Cubic ZrCoPtZn from first principles

ZrCoPtZn was derived from ZrCoNiZn (F-43m) by replacing Ni by Pt.

Method
Structure relaxed by r2SCAN in our DFT code. Also run on that structure: PBEsol+SOC (VASP). Relaxed separately: the hybrid HSE06 (our DFT code) and PBEsol (our DFT code).

Computing times, on virtual CPUs of a shared Intel Xeon server
Method | k-points | One run
r2SCAN (our DFT code) | 10×10×10 | 2 min on 1 CPU
r2SCAN (GPAW) | 10×10×10 | not given
PBEsol (our DFT code) | 10×10×10 | 76 s on 1 CPU
PBEsol+SOC (VASP) | 10×10×10 | not given
rSCAN (VASP) | 10×10×10 | not given
MS-B86bl (VASP) | 10×10×10 | not given
HSE06 (our DFT code) | 8×8×8 | 74 s on 6 CPUs
PBEsol+DMFT (w2dynamics) | 16×16×16 | not given
One run is the wall time to compute the 4-atom cell from scratch, at fixed geometry with those k-points, plus any analysis of its bands, orbitals and charges, which differs between methods. DMFT's k-points and times are for primitive cells, which can have fewer atoms, and one run covers its bands and all the iterations of its loop.

r2SCAN tends to overstate a metal's moments. The Fermi velocity is from interpolated bands, which at times puts it 10 to 20% too low. HSE06 tends to make a metal's bands too wide and its moments too large, so a GGA is often nearer to measurement. The density of states is a broadened average over interpolated bands, and can be 20% or more from the value at the Fermi level itself. The spins were started parallel, and another order may lie lower.

Structure
Cubic, F-43m (No. 216), with a = 6.271 Å
Co 4c (1/4, 1/4, 1/4)
Pt 4d (1/4, 1/4, 3/4)
Zn 4b (0, 0, 1/2)
Zr 4a (0, 0, 0)

Properties
Property | r2SCAN | HSE06 | PBEsol | PBEsol+SOC
Formation energy (eV/atom) | −0.624 | −0.788 | −0.543 | n/a
Spin moment per atom (μB) | 0.26 | 0.25 | 0.24 | 0.24
Volume per atom (Å³) | 15.41 | 15.68 | 14.90 | n/a
Bulk modulus (GPa) | n/a | 153 | 177 | n/a
Density of states at E_F (states/eV per atom) | 0.32 | 0.28 | 0.45 | 0.45
Shear modulus (GPa) | n/a | 55 | 44 | n/a
Debye temperature from elasticity (K) | n/a | 300 | 269 | n/a
Highest phonon at Γ (cm⁻¹) | 215 | 215 | 212 | n/a
Mean Fermi velocity (10⁵ m/s) | 5.1 | n/a | 4.0 | n/a

It has no band gap in r2SCAN. It has none in HSE06 either. LDA in the program Quantum ESPRESSO disagrees on the density of states at E_F, giving 0.67 states/eV per atom. Dynamical mean-field theory (PBEsol+DMFT in w2dynamics; U = 7.3 eV and J = 0.88 eV on Co d) describes the paramagnet at 600 K. Such results depend on U and J. The paramagnet is a metal whose quasiparticles are damped, so its mass enhancement is rough. It has a mass enhancement of 2.5 and unscreened d moments of up to 0.8 μB.

Stability
At 0 K, r2SCAN finds no imaginary vibration at the zone centre, though the machine-learned potential MACE-MPA-0 finds it unstable against strain.